Relaxed structures: Pd3NiSe8

Sheets with different numbers of layers were taken from layered Pd3NiSe8, stacked as in the bulk. Each sheet stands free in vacuum, and its atoms and in-plane lattice relaxed.

A sheet of Pd3NiSe8 (C2/m), 1 layer, relaxed in r2SCAN+D3(BJ):
12
Lattice="7.2438 0 0 -3.6219 6.2733 0 0 0 15.6863" pbc="T T F"
Se 1.733 1.001 6.544
Se 5.511 1.001 6.544
Se 0 4.182 6.485
Se 3.622 4.272 6.544
Ni 0 0 7.843
Pd 3.622 0 7.843
Pd -1.811 3.137 7.843
Pd 1.811 3.137 7.843
Se 0 2.001 9.142
Se -1.889 5.273 9.142
Se 1.889 5.273 9.142
Se 3.622 2.091 9.201

A sheet of Pd3NiSe8 (C2/m), 1 layer, relaxed in rVV10:
12
Lattice="7.3926 0 0 -3.6963 6.4018 0 0 0 15.6863" pbc="T T F"
Se 1.766 1.019 6.522
Se 5.627 1.019 6.522
Se 0 4.268 6.461
Se 3.696 4.363 6.522
Ni 0 0 7.843
Pd 3.696 0 7.843
Pd -1.848 3.201 7.843
Pd 1.848 3.201 7.843
Se 0 2.039 9.165
Se 3.696 2.134 9.226
Se -1.93 5.382 9.165
Se 1.93 5.382 9.165

A sheet of Pd3NiSe8 (C2/m), 2 layers, relaxed in r2SCAN+D3(BJ):
24
Lattice="7.3121 0 0 -3.6561 6.3326 0 0 0 20.6542" pbc="T T F"
Se 1.741 1.009 6.542
Se 5.571 1.009 6.542
Se 0 4.222 6.48
Se 3.656 4.321 6.55
Pd 3.656 0 7.83
Pd -1.824 3.168 7.84
Pd 1.824 3.168 7.84
Ni 0 0.003 7.855
Se 0 2.034 9.123
Se 3.656 2.108 9.149
Se -1.892 5.32 9.106
Se 1.892 5.32 9.106
Se 1.892 1.015 11.548
Se 5.421 1.015 11.548
Se 3.656 4.227 11.506
Se 0 4.302 11.531
Pd 0 0.003 12.824
Ni 3.656 -0.001 12.799
Pd -1.824 3.168 12.814
Pd 1.824 3.168 12.814
Se 3.656 2.015 14.104
Se -1.741 5.327 14.112
Se 1.741 5.327 14.112
Se 0 2.114 14.174

A sheet of Pd3NiSe8 (C2/m), 2 layers, relaxed in rVV10:
24
Lattice="7.4743 0 0 -3.7371 6.473 0 0 0 20.6542" pbc="T T F"
Se 0 4.314 6.42
Se 1.773 1.025 6.487
Se 5.701 1.025 6.487
Se 3.737 4.423 6.494
Ni 0 0.002 7.828
Pd -1.863 3.236 7.803
Pd 1.863 3.236 7.803
Pd 0 6.47 7.792
Se 0 2.077 9.115
Se 3.737 2.153 9.137
Se -1.933 5.436 9.098
Se 1.933 5.436 9.098
Se 3.737 4.323 11.517
Se 0 4.399 11.54
Se 1.933 1.04 11.556
Se 5.542 1.04 11.556
Ni 3.737 0.001 12.826
Pd 0 0.006 12.862
Pd -1.863 3.24 12.852
Pd 1.863 3.24 12.852
Se 3.737 2.053 14.16
Se 0 2.162 14.234
Se -1.773 5.451 14.167
Se 1.773 5.451 14.167
